Tetragonal Co3Al4 from first principles

This crystal was modelled from Fe3Al4 (I4/mmm) by replacing Fe by Co.

r2SCAN: meta-GGA DFT (our DFT code), gave the structure
HSE06: hybrid DFT (our DFT code), relaxed for itself
PBEsol: plane-wave DFT (our DFT code), relaxed for itself

Computing times, on virtual CPUs of a shared Intel Xeon server
Method | k-points | One run
r2SCAN (our DFT code) | 12×12×12 | 2.2 min on 2 CPUs
PBEsol (our DFT code) | 12×12×12 | 78 s on 1 CPU
r2SCAN+SOC (VASP) | 12×12×12 | not given
r2SCAN+rVV10 (our DFT code) | 12×12×12 | 83 s on 1 CPU
HSE06 (our DFT code) | 10×10×10 | 56 s on 16 CPUs
PBEsol+DMFT (w2dynamics) | 12×12×12 | not given
One run is the wall time to compute the 7-atom cell from scratch, at fixed geometry with those k-points, plus any analysis of its bands, orbitals and charges, which differs between methods. DMFT's k-points and times are for primitive cells, which can have fewer atoms, and one run covers its bands and all the iterations of its loop.

r2SCAN tends to overstate a metal's moments. HSE06 tends to make a metal's bands too wide and its moments too large, so a GGA is often nearer to measurement. Bulk Co3Al4 was computed with parallel spins. At its relaxed geometry under PBEsol, the lower of two antiparallel starts ends within 15 meV per magnetic atom, so the true order is left open. That test may not hold for r2SCAN, which finds much larger moments.

Property | Method and value
Formation energy (eV/atom) | r2SCAN gives −0.344, HSE06 gives −0.400, PBEsol gives −0.328
Spin moment per atom (μB) | r2SCAN gives 0.52, HSE06 gives 0.55, PBEsol gives 0.35
Volume per atom (Å³) | r2SCAN gives 12.55, HSE06 gives 12.83, PBEsol gives 12.34
Bulk modulus (GPa) | r2SCAN gives 147, PBEsol gives 151

It has no band gap in r2SCAN, and the states at the Fermi level are mainly Co d and Al p. It has none in HSE06 either. The force field EAM has no result, as it relaxes the parent to another structure. Dynamical mean-field theory (PBEsol+DMFT in w2dynamics; U = 7.3 eV and J = 0.88 eV on Co d) describes the paramagnet at 600 K. Such results depend on U and J. The paramagnet is a metal whose quasiparticles are damped, so its mass enhancement is rough. It has a mass enhancement of 2.3 and no large unscreened d moment.

At 0 K, PBEsol finds no imaginary vibration at the zone centre.

data_Co3Al4
_symmetry_space_group_name_H-M 'I4/mmm'
_symmetry_Int_Tables_number 139
_cell_length_a 3.018
_cell_length_b 3.018
_cell_length_c 19.291
_cell_angle_alpha 90
_cell_angle_beta 90
_cell_angle_gamma 90
loop_
_atom_site_label
_atom_site_fract_x
_atom_site_fract_y
_atom_site_fract_z
Al1 0 0 0.1527
Al2 0 0 0.4324
Co1 0 0 0
Co2 0 0 0.2865